Relaxed structures: CdMg2O3

One point defect at a time was put into CdMg2O3: O vacancy (next to 4 Mg); Mg vacancy; Cd interstitial. The perfect cell has 30 atoms. Its lattice was held, and the atoms relaxed.

A neutral O vacancy (next to 4 Mg) in CdMg2O3 (I-4m2), 30-atom cell, relaxed in PBE (VASP):
{"group": "I-4", "cell": {"a": 7.538, "c": 14.432}, "sites": [["Cd", "2d", 0, 0.5, 0.75], ["Cd", "8g", 0.0975, 0.8013, 0.249], ["Mg", "4f", 0, 0.5, 0.0756], ["Mg", "8g", 0.1025, 0.802, 0.576], ["Mg", "8g", 0.1061, 0.788, 0.9205], ["O", "4e", 0, 0, 0.3502], ["O", "8g", 0.0961, 0.2992, 0.5002], ["O", "8g", 0.1006, 0.2997, 0.8507], ["O", "8g", 0.1016, 0.3012, 0.1495]]}

A neutral Mg vacancy in CdMg2O3 (I-4m2), 30-atom cell, spin-polarized, relaxed in PBE (VASP):
29
Lattice="3.371 -6.7419 0 -6.7419 -3.371 0 -1.6855 -5.0564 -7.2159" pbc="T T T"
Cd -3.371 -13.484 -7.196
Cd -3.353 -10.156 -7.207
Cd -6.76 -10.07 -7.207
O -5.056 -10.113 -5.755
O -1.673 -10.115 -5.781
O 1.685 -10.13 -5.766
O -5.056 -6.725 -5.766
O -1.698 -6.739 -5.781
Mg -5.107 -11.83 -4.708
Mg -1.664 -11.804 -4.706
Mg -5.006 -8.396 -4.708
Mg -1.685 -8.427 -4.715
Mg -1.707 -5.051 -4.706
O -3.391 -11.488 -3.81
O 0.02 -5.367 -3.81
O -0.022 -8.489 -3.618
O -3.349 -8.366 -3.618
O -3.371 -5.056 -3.618
Mg -3.401 -10.02 -2.499
Mg 0.03 -6.835 -2.499
Mg -3.289 -6.713 -2.517
Mg -3.453 -3.4 -2.517
O -1.753 -10.092 -1.434
O -1.618 -6.763 -1.434
O 1.685 -6.742 -1.432
O -4.761 -6.712 -1.256
O -1.981 -3.401 -1.256
Cd 1.677 -5.056 -0.007
Cd -1.677 -1.686 -0.007

A neutral Cd interstitial in CdMg2O3 (I-4m2), 30-atom cell, relaxed in PBE (VASP):
31
Lattice="3.371 -6.7419 0 -6.7419 -3.371 0 -1.6855 -5.0564 -7.2159" pbc="T T T"
Cd -6.908 -10.107 -7.046
Cd -2.985 -6.644 -6.098
O -5.088 -13.427 -5.814
O -5.054 -10.138 -5.774
O -1.682 -10.133 -5.779
O -5.169 -6.754 -5.742
O -1.185 -6.714 -4.877
Mg -5.054 -11.796 -4.688
Mg -1.837 -11.816 -4.736
Mg -5.048 -8.453 -4.723
Mg -1.528 -8.612 -4.533
Mg -1.605 -4.77 -4.499
O -3.472 -5.175 -3.763
O -3.312 -8.422 -3.712
O 0.125 -4.782 -3.646
O -3.419 -11.748 -3.53
O 0.122 -8.639 -3.405
Mg -0.208 -6.571 -2.887
Mg -3.368 -6.794 -2.554
Mg -3.385 -10.021 -2.549
Mg -3.532 -3.691 -2.507
Mg 0.135 -3.322 -2.426
O 1.54 -6.378 -1.872
O -1.714 -3.767 -1.75
O -1.673 -6.774 -1.529
O -5.136 -3.424 -1.41
Cd 1.275 -8.419 -1.32
O -4.956 -6.662 -1.346
Cd 1.669 -5.133 -0.058
Cd -1.693 -8.413 -0.046
Cd -1.701 -5.098 -0.013
